Relaxed structures: HfZr2S3Se3

A uniaxial stress strained HfZr2S3Se3 along [11-20]. Positive strain is tensile. Indices refer to the conventional cell of the ordered crystal (R3). On the hexagonal axes of the simpler crystal in which Zr and Hf aren't told apart, [11-20] is of the type <10-10>. The atoms and the rest of the lattice relaxed, so that the only stress is the imposed one.

HfZr2S3Se3 (R3), relaxed in rev-vdW-DF2 (VASP):
{"group": "R3", "cell": {"a": 6.403, "c": 17.976}, "sites": [["Hf", "3a", 0, 0, 0.6706], ["S", "9b", 0.004, 0.6667, 0.4158], ["Se", "9b", 0, 0.3317, 0.5797], ["Zr", "3a", 0, 0, 0.0047], ["Zr", "3a", 0, 0, 0.338]]}

HfZr2S3Se3 (R3), -0.5% uniaxial strain along [11-20], relaxed in r2SCAN+D3(BJ) (VASP):
9
Lattice="3.2036 -1.8579 6.0276 0.0054 3.7151 6.0246 -3.1928 -1.8579 6.0219" pbc="T T T"
Zr -0.001 0 0.081
Zr 0.004 0 6.106
S -1.045 -1.883 7.488
S 2.154 0.025 7.491
S -1.088 1.858 7.488
Se 1.07 -1.847 10.51
Se -2.11 -0.001 10.507
Se 1.069 1.846 10.51
Hf 0.01 0 12.115

HfZr2S3Se3 (R3), -0.5% uniaxial strain along [11-20], relaxed in rev-vdW-DF2 (VASP):
9
Lattice="3.1903 -1.8504 5.9997 0.0046 3.7008 5.9973 -3.1811 -1.8504 5.9948" pbc="T T T"
Zr -0.001 0 0.084
Zr 0.004 0 6.081
S -1.042 -1.872 7.483
S 2.143 0.022 7.485
S -1.08 1.85 7.483
Se 1.064 -1.841 10.43
Se -2.106 0 10.427
Se 1.065 1.841 10.43
Hf 0.009 0 12.065

HfZr2S3Se3 (R3), -1% uniaxial strain along [11-20], relaxed in r2SCAN+D3(BJ) (VASP):
9
Lattice="3.1932 -1.8598 6.0359 0.011 3.7191 6.0299 -3.1711 -1.8598 6.0242" pbc="T T T"
Zr -0.002 0 0.081
Zr 0.009 0 6.111
S -1.032 -1.885 7.496
S 2.151 0.025 7.501
S -1.074 1.86 7.496
Se 1.074 -1.848 10.518
Se -2.089 -0.001 10.512
Se 1.074 1.848 10.518
Hf 0.021 0 12.126

HfZr2S3Se3 (R3), -1% uniaxial strain along [11-20], relaxed in rev-vdW-DF2 (VASP):
9
Lattice="3.1794 -1.8525 6.008 0.0097 3.7048 6.0028 -3.16 -1.8525 5.9977" pbc="T T T"
Zr -0.002 0 0.084
Zr 0.008 0 6.086
S -1.03 -1.875 7.491
S 2.14 0.022 7.496
S -1.067 1.852 7.491
Se 1.068 -1.843 10.438
Se -2.087 0 10.433
Se 1.068 1.843 10.438
Hf 0.018 0 12.076

HfZr2S3Se3 (R3), -1.5% uniaxial strain along [11-20], relaxed in r2SCAN+D3(BJ) (VASP):
9
Lattice="3.1835 -1.862 6.0445 0.0175 3.7231 6.035 -3.1486 -1.862 6.0261" pbc="T T T"
Zr -0.002 -0.001 0.08
Zr 0.015 0 6.116
S -1.018 -1.888 7.503
S 2.148 0.025 7.512
S -1.06 1.862 7.504
Se 1.081 -1.851 10.527
Se -2.067 -0.001 10.517
Se 1.08 1.85 10.527
Hf 0.034 -0.001 12.136

HfZr2S3Se3 (R3), -1.5% uniaxial strain along [11-20], relaxed in rev-vdW-DF2 (VASP):
9
Lattice="3.1687 -1.8548 6.0166 0.015 3.709 6.0085 -3.1387 -1.8548 6.0008" pbc="T T T"
Zr -0.003 -0.001 0.084
Zr 0.012 0 6.092
S -1.017 -1.877 7.499
S 2.136 0.022 7.507
S -1.053 1.854 7.5
Se 1.072 -1.846 10.448
Se -2.067 0 10.44
Se 1.072 1.845 10.448
Hf 0.028 0 12.087

HfZr2S3Se3 (R3), -1.5% uniaxial strain along [11-20], other dimensions held, relaxed in r2SCAN+D3(BJ) (VASP):
9
Lattice="3.1661 -1.8558 6.019 0 3.7115 6.019 -3.1661 -1.8558 6.019" pbc="T T T"
Zr -0.002 -0.001 0.08
Zr -0.002 0.001 6.099
S -1.034 -1.881 7.492
S 2.133 0.025 7.492
S -1.075 1.856 7.493
Se 1.043 -1.844 10.489
Se -2.104 0 10.489
Se 1.042 1.844 10.489
Hf -0.001 0 12.104

HfZr2S3Se3 (R3), -1.5% uniaxial strain along [11-20], other dimensions held, relaxed in rev-vdW-DF2 (VASP):
9
Lattice="3.1537 -1.8485 5.9917 0 3.697 5.9917 -3.1537 -1.8485 5.9917" pbc="T T T"
Zr -0.002 0 0.083
Zr -0.002 0.001 6.074
S -1.031 -1.87 7.487
S 2.123 0.022 7.487
S -1.067 1.848 7.488
Se 1.04 -1.839 10.409
Se -2.099 0 10.409
Se 1.04 1.839 10.409
Hf -0.002 0 12.053
